Relaxed structures: PtSn4

Shear strain was applied to PtSn4 between [010] and [001]. The strain is the decrease of the right angle between them, in hundredths of a radian. Only the atoms relaxed in the strained cells.

PtSn4 (Ccce), relaxed in r2SCAN:
{"group": "Ccce", "origin": 2, "cell": {"a": 6.46, "b": 11.461, "c": 6.459}, "sites": [["Pt", "4a", 0, 0.25, 0.25], ["Sn", "16i", 0.1667, 0.1243, 0.5852]]}

PtSn4 (Ccce), relaxed in r2SCAN+D3(BJ):
{"group": "Ccce", "origin": 2, "cell": {"a": 6.422, "b": 11.374, "c": 6.415}, "sites": [["Pt", "4a", 0, 0.25, 0.25], ["Sn", "16i", 0.166, 0.1235, 0.5851]]}

PtSn4 (Ccce), relaxed in HSE12s:
{"group": "Ccce", "origin": 2, "cell": {"a": 6.447, "b": 11.352, "c": 6.436}, "sites": [["Pt", "4a", 0, 0.25, 0.25], ["Sn", "16i", 0.1654, 0.1245, 0.585]]}

PtSn4 (Ccce), +0.75% shear strain between [010] and [001], relaxed in r2SCAN:
{"group": "C2/c", "cell": {"a": 11.459, "b": 6.461, "c": 6.459, "beta": 90.43}, "sites": [["Pt", "4e", 0, 0.2502, 0.25], ["Sn", "8f", 0.1256, 0.4165, 0.5865], ["Sn", "8f", 0.1257, 0.0832, 0.9161]]}

PtSn4 (Ccce), +0.75% shear strain between [010] and [001], relaxed in PBEsol:
{"group": "C2/c", "cell": {"a": 11.361, "b": 6.426, "c": 6.422, "beta": 90.43}, "sites": [["Pt", "4e", 0, 0.2502, 0.25], ["Sn", "8f", 0.1259, 0.4148, 0.5855], ["Sn", "8f", 0.1261, 0.0849, 0.9177]]}

PtSn4 (Ccce), +0.75% shear strain between [010] and [001], relaxed in r2SCAN+D3(BJ):
{"group": "C2/c", "cell": {"a": 11.372, "b": 6.423, "c": 6.415, "beta": 90.43}, "sites": [["Pt", "4e", 0, 0.2502, 0.25], ["Sn", "8f", 0.1264, 0.4159, 0.5865], ["Sn", "8f", 0.1266, 0.0838, 0.9163]]}

PtSn4 (Ccce), +0.75% shear strain between [010] and [001], relaxed in HSE12s:
{"group": "C2/c", "cell": {"a": 11.356, "b": 6.443, "c": 6.433, "beta": 90.43}, "sites": [["Pt", "4e", 0, 0.2501, 0.25], ["Sn", "8f", 0.1254, 0.4154, 0.5863], ["Sn", "8f", 0.1256, 0.0845, 0.9163]]}

PtSn4 (Ccce), +0.75% shear strain between [010] and [001], relaxed in HSE06:
{"group": "C2/c", "cell": {"a": 11.357, "b": 6.456, "c": 6.443, "beta": 90.43}, "sites": [["Pt", "4e", 0, 0.2501, 0.25], ["Sn", "8f", 0.1255, 0.4151, 0.5866], ["Sn", "8f", 0.1256, 0.0848, 0.9161]]}

PtSn4 (Ccce), +1.5% shear strain between [010] and [001], relaxed in r2SCAN:
{"group": "C2/c", "cell": {"a": 11.459, "b": 6.461, "c": 6.459, "beta": 90.86}, "sites": [["Pt", "4e", 0, 0.2505, 0.25], ["Sn", "8f", 0.1255, 0.4164, 0.5878], ["Sn", "8f", 0.1258, 0.083, 0.9174]]}

PtSn4 (Ccce), +1.5% shear strain between [010] and [001], relaxed in PBEsol:
{"group": "C2/c", "cell": {"a": 11.361, "b": 6.426, "c": 6.422, "beta": 90.86}, "sites": [["Pt", "4e", 0, 0.2505, 0.25], ["Sn", "8f", 0.1258, 0.4147, 0.5871], ["Sn", "8f", 0.1262, 0.0847, 0.9193]]}

PtSn4 (Ccce), +1.5% shear strain between [010] and [001], relaxed in r2SCAN+D3(BJ):
{"group": "C2/c", "cell": {"a": 11.372, "b": 6.423, "c": 6.416, "beta": 90.86}, "sites": [["Pt", "4e", 0, 0.2505, 0.25], ["Sn", "8f", 0.1263, 0.4157, 0.5879], ["Sn", "8f", 0.1267, 0.0836, 0.9176]]}

PtSn4 (Ccce), +1.5% shear strain between [010] and [001], relaxed in HSE12s:
{"group": "C2/c", "cell": {"a": 11.356, "b": 6.443, "c": 6.434, "beta": 90.86}, "sites": [["Pt", "4e", 0, 0.2503, 0.25], ["Sn", "8f", 0.1254, 0.4153, 0.5877], ["Sn", "8f", 0.1256, 0.0844, 0.9176]]}

PtSn4 (Ccce), +1.5% shear strain between [010] and [001], relaxed in HSE06:
{"group": "C2/c", "cell": {"a": 11.357, "b": 6.456, "c": 6.443, "beta": 90.86}, "sites": [["Pt", "4e", 0, 0.2503, 0.25], ["Sn", "8f", 0.1254, 0.415, 0.5879], ["Sn", "8f", 0.1257, 0.0847, 0.9174]]}

PtSn4 (Ccce), +2.25% shear strain between [010] and [001], relaxed in r2SCAN:
{"group": "C2/c", "cell": {"a": 11.46, "b": 6.461, "c": 6.46, "beta": 91.29}, "sites": [["Pt", "4e", 0, 0.2508, 0.25], ["Sn", "8f", 0.1254, 0.4163, 0.5892], ["Sn", "8f", 0.1259, 0.0828, 0.9188]]}

PtSn4 (Ccce), +2.25% shear strain between [010] and [001], relaxed in PBEsol:
{"group": "C2/c", "cell": {"a": 11.361, "b": 6.426, "c": 6.422, "beta": 91.29}, "sites": [["Pt", "4e", 0, 0.2508, 0.25], ["Sn", "8f", 0.1257, 0.4145, 0.5887], ["Sn", "8f", 0.1263, 0.0844, 0.921]]}

PtSn4 (Ccce), +2.25% shear strain between [010] and [001], relaxed in r2SCAN+D3(BJ):
{"group": "C2/c", "cell": {"a": 11.372, "b": 6.423, "c": 6.416, "beta": 91.29}, "sites": [["Pt", "4e", 0, 0.2507, 0.25], ["Sn", "8f", 0.1262, 0.4156, 0.5893], ["Sn", "8f", 0.1268, 0.0834, 0.919]]}

PtSn4 (Ccce), +2.25% shear strain between [010] and [001], relaxed in HSE12s:
{"group": "C2/c", "cell": {"a": 11.357, "b": 6.443, "c": 6.434, "beta": 91.29}, "sites": [["Pt", "4e", 0, 0.2505, 0.25], ["Sn", "8f", 0.1253, 0.4153, 0.5891], ["Sn", "8f", 0.1257, 0.0843, 0.919]]}

PtSn4 (Ccce), +2.25% shear strain between [010] and [001], relaxed in HSE06:
{"group": "C2/c", "cell": {"a": 11.357, "b": 6.456, "c": 6.443, "beta": 91.29}, "sites": [["Pt", "4e", 0, 0.2505, 0.25], ["Sn", "8f", 0.1253, 0.415, 0.5893], ["Sn", "8f", 0.1257, 0.0846, 0.9188]]}
